Relaxed structures: InGaAlP3

In InGaAlP3, one Ga atom in 6 (site 1 of 2) was replaced by Si, Ge or Sn. All runs used one cell of 36 atoms, in which the atoms and the lattice relaxed.

InGaAlP3 (C2), relaxed in PBEsol:
{"group": "C2", "cell": {"a": 5.584, "b": 16.755, "c": 5.607, "beta": 90.06}, "sites": [["Al", "2a", 0, 0.6665, 0], ["Al", "2b", 0, 0.8307, 0.5], ["Ga", "2b", 0, 0.1665, 0.5], ["Ga", "2b", 0, 0.5033, 0.5], ["In", "2a", 0, 0.0007, 0], ["In", "2a", 0, 0.3326, 0], ["P", "4c", 0.2393, 0.7454, 0.7418], ["P", "4c", 0.2396, 0.5876, 0.2583], ["P", "4c", 0.2493, 0.4168, 0.7237]]}

Si substituting for Ga (site 1 of 2) in InGaAlP3 (C2), 1 in 6, relaxed in PBEsol:
36
Lattice="5.6463 0 5.6444 2.768 -8.2988 -5.5897 2.768 8.2988 -5.5897" pbc="T T T"
P 7.012 1.339 -7.157
P 4.096 -1.452 -7.031
P 4.224 4.25 -7.005
In 5.548 -5.549 -5.563
Al 2.768 -2.774 -5.59
Al 8.36 -2.758 -5.565
In 5.582 -0.042 -5.58
In 2.768 2.77 -5.59
In 2.768 8.291 -5.59
P 4.123 -4.061 -4.131
P 7.05 -1.444 -4.106
P 6.925 4.214 -4.133
P 4.278 6.906 -4.089
P 4.194 1.388 -4.049
P 9.793 1.389 -3.975
Al 2.792 -5.478 -2.785
Al 8.39 -5.478 -2.75
Ga 5.591 -2.764 -2.767
Ga 2.793 -0.052 -2.801
Al 5.591 2.806 -2.767
Ga 2.789 5.517 -2.767
Si 5.591 8.229 -2.767
Ga 8.389 -0.052 -2.734
P 1.389 1.389 -1.56
P 6.989 1.388 -1.486
P 7.06 -4.061 -1.404
P 4.132 -1.444 -1.429
P 4.258 4.214 -1.402
P 6.904 6.906 -1.446
In 5.635 -5.549 0.028
Al 2.822 -2.758 0.03
In 5.601 -0.042 0.045
P 7.086 -1.452 1.496
P 6.958 4.25 1.47
P 4.171 1.339 1.622
Ga 5.625 -2.781 2.822

Ge substituting for Ga (site 1 of 2) in InGaAlP3 (C2), 1 in 6, relaxed in PBEsol:
36
Lattice="5.6104 0 5.6113 2.7959 -8.38 -5.602 2.7959 8.38 -5.602" pbc="T T T"
Ga 5.584 -2.8 -8.397
P 6.989 1.409 -7.137
P 4.134 -1.468 -7.049
P 4.256 4.261 -7.046
In 2.796 -8.361 -5.602
In 5.589 -5.565 -5.604
Al 2.796 -2.79 -5.602
Al 8.393 -2.802 -5.587
In 5.594 -0.024 -5.595
In 2.796 2.801 -5.602
P 4.139 -4.108 -4.152
P 4.232 6.895 -4.173
P 7.062 -1.469 -4.148
P 4.198 1.395 -4.054
P 6.938 4.269 -4.148
P 9.794 1.397 -4.038
Al 2.795 -5.533 -2.805
Al 8.407 -5.533 -2.788
Ga 5.601 -2.788 -2.796
Ga 2.804 -0.055 -2.804
Ga 8.398 -0.055 -2.789
Al 5.601 2.837 -2.796
Ge 5.601 8.314 -2.796
P 1.408 1.397 -1.555
P 7.004 1.395 -1.538
P 7.063 -4.108 -1.44
P 4.14 -1.469 -1.445
P 4.264 4.269 -1.445
P 6.97 6.895 -1.42
In 5.613 -5.565 0.011
Al 2.809 -2.802 -0.006
In 5.609 -0.024 0.002
P 7.068 -1.468 1.456
P 4.213 1.409 1.544
P 6.946 4.261 1.454
Ga 5.618 -2.8 2.804

Sn substituting for Ga (site 1 of 2) in InGaAlP3 (C2), 1 in 6, relaxed in PBEsol:
36
Lattice="5.6448 0 5.6289 2.8121 -8.4146 -5.6187 2.8121 8.4146 -5.6187" pbc="T T T"
Ga 5.594 -2.83 -8.415
P 4.155 -1.473 -7.069
P 6.951 1.492 -7.077
P 4.281 4.265 -7.072
In 2.812 -8.383 -5.619
In 5.614 -5.558 -5.647
Al 2.812 -2.803 -5.619
Al 8.431 -2.837 -5.576
In 5.595 -0.033 -5.578
In 2.812 2.806 -5.619
P 4.198 6.846 -4.25
P 4.161 -4.123 -4.169
P 7.103 -1.474 -4.157
P 9.854 1.401 -4.055
P 6.974 4.298 -4.15
P 4.209 1.407 -4.049
Al 2.793 -5.541 -2.834
Al 8.476 -5.541 -2.774
Ga 5.635 -2.805 -2.804
Ga 2.815 -0.057 -2.805
Ga 8.454 -0.057 -2.803
Al 5.635 2.85 -2.804
Sn 5.635 8.356 -2.804
P 1.415 1.401 -1.553
P 7.06 1.407 -1.56
P 4.166 -1.474 -1.451
P 4.295 4.298 -1.459
P 7.108 -4.123 -1.439
P 7.071 6.846 -1.358
In 5.655 -5.558 0.038
Al 2.838 -2.837 -0.032
In 5.674 -0.033 -0.03
P 7.114 -1.473 1.461
P 4.318 1.492 1.469
P 6.988 4.265 1.464
Ga 5.675 -2.83 2.806
